Relaxed structures: LaY2NbO7

In LaY2NbO7, every Y atom was replaced by Al, Ti or Lu. Each began in the structure of LaY2NbO7, and the atoms and the lattice relaxed within its symmetry.

LaTi2NbO7 (Cmcm), held on the lattice of LaY2NbO7, spin-polarized, relaxed in PBE (VASP):
{"group": "Cmcm", "cell": {"a": 10.685, "b": 7.479, "c": 7.632}, "sites": [["La", "4a", 0, 0, 0], ["Nb", "4b", 0, 0.5, 0], ["O", "4c", 0, 0.4233, 0.25], ["O", "8g", 0.1654, 0.0194, 0.25], ["O", "16h", 0.1283, 0.2989, 0.555], ["Ti", "8g", 0.2268, 0.2469, 0.75]]}
